Computed properties of Nb3Ag (P4/nmm)

This crystal was derived from Nb3Cu (P4/nmm) by replacing Cu by Ag.

Method
Structure relaxed by r2SCAN in our DFT code. Relaxed separately: the hybrid HSE06 (our DFT code), PBEsol (our DFT code) and the machine-learned potential PET-OMat-S.

Computing times, on virtual CPUs of a shared AMD EPYC server
Method | k-points | One run
r2SCAN (our DFT code) | 11×11×3 | 51 s on 1 CPU
r2SCAN (GPAW) | 11×11×3 | not given
PBEsol (our DFT code) | 11×11×3 | 30 s on 1 CPU
MGGAC (VASP) | 11×11×3 | not given
r2SCAN (our DFT code, second run) | 11×11×3 | 29 s on 1 CPU
HSE06 (our DFT code) | 9×9×3 | 51 s on 6 CPUs
HSE12 (our DFT code) | 9×9×3 | 49 s on 6 CPUs
PET-OMat-S | n/a | under 1 s on 1 CPU
One run is the wall time to compute the 8-atom cell from scratch, at fixed geometry with those k-points, plus any analysis of its bands, orbitals and charges, which differs between methods.

HSE06 tends to make a metal's bands too wide and its moments too large, so a GGA is often nearer to measurement. The density of states is a broadened average over interpolated bands, and can be 20% or more from the value at the Fermi level itself.

Structure
The crystal is tetragonal (P4/nmm). Its primitive cell in extended XYZ format, in Å:
8
Lattice="3.3387 0 0 0 3.3387 0 0 0 12.814" pbc="T T T"
Ag 1.669 0 7.161
Ag 0 1.669 5.653
Nb 1.669 0 0.869
Nb 0 1.669 11.945
Nb 1.669 0 3.984
Nb 0 1.669 8.83
Nb 1.669 0 10.349
Nb 0 1.669 2.465

Properties
Formation energy (eV/atom): r2SCAN gives 0.075, HSE06 gives 0.081, PBEsol gives 0.061, PET-OMat-S gives 0.087
Volume per atom (Å³): r2SCAN gives 17.85, HSE06 gives 17.78, PBEsol gives 17.36, PET-OMat-S gives 18.20
Bulk modulus (GPa): PBEsol gives 170, PET-OMat-S gives 144
Density of states at E_F (states/eV per atom): r2SCAN gives 0.79, HSE06 gives 0.66, PBEsol gives 0.82
Shear modulus (GPa): PBEsol gives 38, PET-OMat-S gives 26
Debye temperature from elasticity (K): PBEsol gives 263, PET-OMat-S gives 219
Highest phonon at Γ (cm⁻¹): HSE06 gives 237, PBEsol gives 229, PET-OMat-S gives 217

It has no band gap in r2SCAN, and the states at the Fermi level are mainly Nb d. It has none in HSE06 or HSE12 either.

Stability
At 0 K, PBEsol finds no imaginary vibration at the zone centre. In r2SCAN it is unstable against its elements.